Tetragonal BaLaO from first principles

The starting structure is a calculated one from the Alexandria database (agm001006545).

The geometry is from r2SCAN (VASP, 520 eV cutoff) under symmetry constraints. Single-point runs followed with the hybrid HSE06 (VASP). Values from PBEsol (Quantum ESPRESSO) and the machine-learned potential MACE-MPA-0 follow a separate relaxation.

Computing times, on virtual CPUs of a shared Intel Xeon server
Method | k-points | One run
r2SCAN (VASP) | 10×10×3 | not given
PBEsol (Quantum ESPRESSO) | 10×10×3 | 3.8 min on 8 CPUs
LAK (VASP) | 10×10×3 | not given
HSE06 (VASP) | 10×10×4 | not given
MACE-MPA-0 | n/a | under 1 s on 1 CPU
One run is the wall time to compute the 6-atom cell from scratch, at fixed geometry with those k-points, plus any analysis of its bands, orbitals and charges, which differs between methods. HSE06 (VASP) takes its exact exchange from every second k-point along each axis.

HSE06 tends to make a metal's bands too wide and its moments too large, so a GGA is often nearer to measurement. The density of states is a broadened average over interpolated bands, and can be 20% or more from the value at the Fermi level itself.

The crystal is tetragonal, P4/nmm (No. 129, origin choice 1), with a = 4.201 Å, c = 13.656 Å. Its sites are O 2a (0, 0, 0); Ba 2c (1/2, 0, 0.3597); La 2c (0, 1/2, 0.0830).

Property | r2SCAN | HSE06 | PBEsol | MACE-MPA-0
Formation energy (eV/atom) | −2.033 | n/a | −1.852 | −1.955
Volume per atom (Å³) | 40.16 | n/a | 36.51 | 37.99
Bulk modulus (GPa) | n/a | n/a | n/a | 21
Density of states at E_F (states/eV per atom) | 1.16 | 0.80 | 1.50 | n/a

It has no band gap in r2SCAN, and the states at the Fermi level are mainly La d and Ba d. It has none in HSE06 either. r2SCAN in the program GPAW has no result, as it didn't converge within the allowed steps. Local-orbital AM05 in the program SIESTA has no result, as its relaxation didn't settle in 14 steps.

At 0 K, MACE-MPA-0 finds it unstable, with imaginary vibration in a supercell of 24 atoms (down to 32i cm⁻¹).